Relaxed structures: ZrP

One point defect at a time was put into ZrP: P vacancy (site 1 of 2); P vacancy (site 2 of 2); Zr interstitial. The perfect cell has 28 atoms. Its lattice was held, and the atoms relaxed.

ZrP (R3m), relaxed in r2SCAN:
{"group": "R3m", "cell": {"a": 3.679, "c": 19.156}, "sites": [["P", "3a", 0, 0, 0.4212], ["P", "3a", 0, 0, 0.5895], ["Zr", "3a", 0, 0, 0.1779], ["Zr", "3a", 0, 0, 0]]}

ZrP (R3m), relaxed in PBEsol:
{"group": "R3m", "cell": {"a": 3.637, "c": 18.993}, "sites": [["P", "3a", 0, 0, 0.4108], ["P", "3a", 0, 0, 0.5785], ["Zr", "3a", 0, 0, 0.0001], ["Zr", "3a", 0, 0, 0.822]]}

A neutral P vacancy (site 1 of 2) in ZrP (R3m), 28-atom cell, relaxed in r2SCAN:
{"group": "R3", "cell": {"a": 9.734, "c": 19.156}, "sites": [["P", "3a", 0, 0, 0.0108], ["P", "9b", 0.0465, 0.2356, 0.6869], ["P", "9b", 0.0484, 0.2409, 0.5164], ["P", "9b", 0.1424, 0.7148, 0.8496], ["P", "9b", 0.1436, 0.7137, 0.0183], ["Zr", "3a", 0, 0, 0.4299], ["Zr", "3a", 0, 0, 0.6063], ["Zr", "9b", 0.0455, 0.234, 0.0947], ["Zr", "9b", 0.0464, 0.2379, 0.2728], ["Zr", "9b", 0.1353, 0.7158, 0.4278], ["Zr", "9b", 0.1364, 0.7175, 0.6078]]}

A neutral P vacancy (site 1 of 2) in ZrP (R3m), 28-atom cell, relaxed in PBEsol:
{"group": "R3", "cell": {"a": 9.621, "c": 18.993}, "sites": [["P", "3a", 0, 0, 0.5599], ["P", "9b", 0.0469, 0.8099, 0.22], ["P", "9b", 0.0479, 0.8091, 0.3881], ["P", "9b", 0.141, 0.4263, 0.7214], ["P", "9b", 0.1442, 0.4309, 0.5517], ["Zr", "3a", 0, 0, 0.1418], ["Zr", "3a", 0, 0, 0.965], ["Zr", "9b", 0.0489, 0.8026, 0.8102], ["Zr", "9b", 0.0504, 0.8039, 0.6306], ["Zr", "9b", 0.1418, 0.4289, 0.9651], ["Zr", "9b", 0.1446, 0.4322, 0.1434]]}

A neutral P vacancy (site 2 of 2) in ZrP (R3m), 28-atom cell, relaxed in r2SCAN:
{"group": "R3", "cell": {"a": 9.734, "c": 19.156}, "sites": [["P", "3a", 0, 0, 0.1381], ["P", "9b", 0.0471, 0.2386, 0.8013], ["P", "9b", 0.0494, 0.2399, 0.9709], ["P", "9b", 0.1409, 0.716, 0.3039], ["P", "9b", 0.1434, 0.7123, 0.1357], ["Zr", "3a", 0, 0, 0.7138], ["Zr", "3a", 0, 0, 0.8922], ["Zr", "9b", 0.0461, 0.2374, 0.3823], ["Zr", "9b", 0.0468, 0.2379, 0.5594], ["Zr", "9b", 0.1415, 0.7136, 0.7143], ["Zr", "9b", 0.1465, 0.7144, 0.8897]]}

A neutral P vacancy (site 2 of 2) in ZrP (R3m), 28-atom cell, relaxed in PBEsol:
{"group": "R3", "cell": {"a": 9.621, "c": 18.993}, "sites": [["P", "3a", 0, 0, 0.1483], ["P", "9b", 0.046, 0.8097, 0.8161], ["P", "9b", 0.05, 0.8079, 0.6488], ["P", "9b", 0.1415, 0.4278, 0.1508], ["P", "9b", 0.1427, 0.4266, 0.9819], ["Zr", "3a", 0, 0, 0.3936], ["Zr", "3a", 0, 0, 0.5721], ["Zr", "9b", 0.047, 0.8082, 0.2382], ["Zr", "9b", 0.0476, 0.8141, 0.0622], ["Zr", "9b", 0.1425, 0.4299, 0.5702], ["Zr", "9b", 0.1428, 0.4285, 0.3929]]}

A neutral Zr interstitial in ZrP (R3m), 28-atom cell, relaxed in r2SCAN:
{"group": "R3", "cell": {"a": 9.734, "c": 19.156}, "sites": [["P", "3a", 0, 0, 0.5633], ["P", "3a", 0, 0, 0.7329], ["P", "9b", 0.0499, 0.2299, 0.2287], ["P", "9b", 0.0628, 0.2381, 0.4062], ["P", "9b", 0.1317, 0.7158, 0.5607], ["P", "9b", 0.1487, 0.7127, 0.7245], ["Zr", "3a", 0, 0, 0.1385], ["Zr", "3a", 0, 0, 0.323], ["Zr", "3a", 0, 0, 0.9483], ["Zr", "9b", 0.0469, 0.4375, 0.6593], ["Zr", "9b", 0.0545, 0.2424, 0.8092], ["Zr", "9b", 0.1427, 0.7236, 0.1435], ["Zr", "9b", 0.1454, 0.7153, 0.3201]]}

A neutral Zr interstitial in ZrP (R3m), 28-atom cell, relaxed in PBEsol:
{"group": "R3", "cell": {"a": 9.621, "c": 18.993}, "sites": [["P", "3a", 0, 0, 0.1243], ["P", "3a", 0, 0, 0.294], ["P", "9b", 0.046, 0.8147, 0.8001], ["P", "9b", 0.0502, 0.7971, 0.9624], ["P", "9b", 0.1548, 0.4388, 0.2949], ["P", "9b", 0.1584, 0.4279, 0.1173], ["Zr", "3a", 0, 0, 0.5332], ["Zr", "3a", 0, 0, 0.7196], ["Zr", "3a", 0, 0, 0.9089], ["Zr", "9b", 0.0499, 0.8132, 0.2036], ["Zr", "9b", 0.0592, 0.8104, 0.3804], ["Zr", "9b", 0.1044, 0.3805, 0.5316], ["Zr", "9b", 0.1461, 0.4242, 0.7144]]}
